Magnetic moments of CuCoVO4 (Cmcm)

The starting structure is that of MgCuVO4 (Cmcm), with Mg replaced by Co.

VASP relaxed the atoms and the lattice in PBE+U, with PBE PAW potentials (O, V_pv, Co, Cu), a 520 eV cutoff, Gaussian smearing of 0.05 eV, U = 3.25 eV on V d, U = 3.32 eV on Co d and 4×4×3 k-points along the computed cell's own vectors. r2SCAN was run once at that geometry, with no U, from the same starting spins. The spins are collinear and spin–orbit coupling is left out, so no moment has an orbital part. An atom's moment is the part within a sphere round it, so the atoms' moments needn't add up to the cell's. In a test, such moments on V to Ni lay typically 0.2 to 0.4 μB from measured ordered moments. In a test, a search of spin orders like the one below ended with antiparallel spins for three in four known antiferromagnets, and with parallel ones for seven in eight ferromagnets.

Computing times, on virtual CPUs of a shared Intel Xeon server
Method | k-points | Work | Runs | Total CPU time
PBE+U (VASP) | 4×4×3 | 1 cell of 28 atoms, relaxed | 17 | 27 h
r2SCAN (VASP) | 4×4×3 | 1 cell of 28 atoms, fixed geometry | 1 | 2.2 h
A total includes any relaxation, mostly from another method's geometry, and further runs for band edges, spin states, other properties or references, whose cells and meshes can differ.

The PBE+U formation energy is against the pure elements, each relaxed by the same method but with no U on V or Co. It includes the fitted corrections of Wang et al. (2021) that the Materials Project uses: −0.687 eV for each O, −1.700 eV for each V and −1.638 eV for each Co. In a test on known compounds, such values lay typically 0.05 eV per atom from measured enthalpies, and over 0.18 in one case of ten. It doesn't show whether the crystal is stable against other compounds.

Net spin moment of the 28-atom cell: PBE+U gives 0.00 μB, r2SCAN gives 0.00 μB
Formation energy: PBE+U gives −1.682 eV/atom
Volume: PBE+U gives 11.40 Å³ per atom

In PBE+U the state given has antiparallel spins that cancel, and a gap at the computed k-points. Its spins started with sizes of 4 μB on Co. The cell was doubled to hold this order. The crystal was first relaxed from a start with parallel spins, and two other patterns of signs were then tried at that geometry. The lower lay 2 meV per atom of Co below the first state, so it was relaxed in its turn and is the one given. The first had parallel spins, with a net moment of 12.00 μB for this cell. So small a difference leaves the true order open. The relaxation kept the symmetry of the atoms and their starting spins. Any distortions of under 0.02 Å were then averaged out.

The crystal is orthorhombic (Cmcm). Its 28-atom cell in fractional coordinates:
a, b, c = 5.812, 6.29, 8.728 Å; α, β, γ = 90°, 90°, 90°
O 0.7527 0.25 0.976
O 0.7527 0.75 0.024
O 0.2473 0.75 0.024
O 0.2473 0.25 0.976
O 0.5 0.4738 0.7376
O 0.5 0.5262 0.2624
O 0.5 0.0262 0.7376
O 0.5 0.9738 0.2624
O 0.2527 0.25 0.476
O 0.2527 0.75 0.524
O 0.7473 0.75 0.524
O 0.7473 0.25 0.476
O 0 0.4738 0.2376
O 0 0.5262 0.7624
O 0 0.0262 0.2376
O 0 0.9738 0.7624
V 0.5 0.25 0.8546
V 0.5 0.75 0.1454
V 0 0.25 0.3546
V 0 0.75 0.6454
Co 0 0.5 0
Co 0 0 0
Co 0.5 0.5 0.5
Co 0.5 0 0.5
Cu 0.5 0.25 0.158
Cu 0.5 0.75 0.842
Cu 0 0.25 0.658
Cu 0 0.75 0.342

Spin moments in μB, in the same order of atoms:
PBE+U: 0.00 0.00 0.00 0.00 −0.01 −0.01 0.01 0.01 0.00 0.00 0.00 0.00 0.01 0.01 −0.01 −0.01 0.00 0.00 0.00 0.00 2.71 −2.71 −2.71 2.71 0.00 0.00 0.00 0.00
r2SCAN: 0.00 0.00 0.00 0.00 −0.01 −0.01 0.01 0.01 0.00 0.00 0.00 0.00 0.01 0.01 −0.01 −0.01 0.00 0.00 0.00 0.00 2.66 −2.66 −2.66 2.66 0.00 0.00 0.00 0.00